Relaxed structures: HfTaC2

Biaxial strain was applied to HfTaC2 in the (0001) plane. Positive strain is tensile. Indices refer to the conventional cell of the ordered crystal (R-3m). On the cubic axes of the simpler crystal in which Hf and Ta aren't told apart, (0001) is of the type {111}. The atoms and the rest of the lattice relaxed, so that the only stress is the imposed one.

HfTaC2 (R-3m), -0.5% biaxial strain in the (0001) plane, relaxed in PBE (VASP):
{"group": "R-3m", "cell": {"a": 3.207, "c": 31.673}, "sites": [["C", "3a", 0, 0, 0], ["C", "3b", 0, 0, 0.5], ["C", "6c", 0, 0, 0.2471], ["Hf", "6c", 0, 0, 0.3759], ["Ta", "6c", 0, 0, 0.1263]]}

HfTaC2 (R-3m), -1% biaxial strain in the (0001) plane, relaxed in PBE (VASP):
{"group": "R-3m", "cell": {"a": 3.191, "c": 31.769}, "sites": [["C", "3a", 0, 0, 0], ["C", "3b", 0, 0, 0.5], ["C", "6c", 0, 0, 0.2471], ["Hf", "6c", 0, 0, 0.3758], ["Ta", "6c", 0, 0, 0.1263]]}

HfTaC2 (R-3m), -1.5% biaxial strain in the (0001) plane, relaxed in PBE (VASP):
{"group": "R-3m", "cell": {"a": 3.175, "c": 31.867}, "sites": [["C", "3a", 0, 0, 0], ["C", "3b", 0, 0, 0.5], ["C", "6c", 0, 0, 0.2471], ["Hf", "6c", 0, 0, 0.3758], ["Ta", "6c", 0, 0, 0.1263]]}

HfTaC2 (R-3m), -1.5% biaxial strain in the (0001) plane, other dimensions held, relaxed in PBE (VASP):
{"group": "R-3m", "cell": {"a": 3.175, "c": 31.586}, "sites": [["C", "3a", 0, 0, 0], ["C", "3b", 0, 0, 0.5], ["C", "6c", 0, 0, 0.2472], ["Hf", "6c", 0, 0, 0.3758], ["Ta", "6c", 0, 0, 0.1263]]}
